Crystal record: Fe2CoNi (Pmmm)

The starting structure is that of NiFe (P4/mmm), with half of the Ni replaced by Co in one ordered arrangement.

How was it computed?
The geometry is from PBEsol (VASP, 450 eV cutoff) under symmetry constraints. Values from the machine-learned potential SevenNet-l3i5 follow a separate relaxation.

Computing times, on virtual CPUs of a shared server
Method | k-points | One run
PBEsol (VASP) | 15×11×8 | 4.6 min on 2 CPUs
SevenNet-l3i5 | n/a | under 1 s on 1 CPU
One run is the wall time to compute the 4-atom cell from scratch, at fixed geometry with those k-points, plus any analysis of its bands, orbitals and charges, which differs between methods.

The density of states is a broadened average over interpolated bands, and can be 20% or more from the value at the Fermi level itself. The Fermi velocity is from interpolated bands, which at times puts it 10 to 20% too low. Bulk Fe2CoNi was computed with parallel spins. At its relaxed geometry under PBEsol, one antiparallel start ends about 30 meV per magnetic atom higher, and no other order was tried.

Where are the atoms?
The crystal is orthorhombic (Pmmm). Its primitive cell in fractional coordinates:
a, b, c = 2.475, 3.487, 4.986 Å; α, β, γ = 90°, 90°, 90°
Fe 0 0 0.7486
Fe 0 0 0.2514
Co 0.5 0.5 0.5
Ni 0.5 0.5 0

What does the calculation predict?
Property | PBEsol | SevenNet-l3i5
Formation energy (eV/atom) | 0.013 | −0.079
Spin moment per atom (μB) | 1.76 | n/a
Volume per atom (Å³) | 10.76 | 11.43
Bulk modulus (GPa) | n/a | 220
Density of states at E_F (states/eV per atom) | 1.07 | n/a
Mean Fermi velocity (10⁵ m/s) | 2.9 | n/a

It has no band gap in PBEsol, and the states at the Fermi level are mainly Fe d and Co d. The force field EAM disagrees on the bulk modulus, giving 140 GPa. PBEsol in the program GPAW has no result, as it didn't converge within the allowed steps.

What is known of its stability?
At 0 K, SevenNet-l3i5 finds a vibration that is very soft or unstable.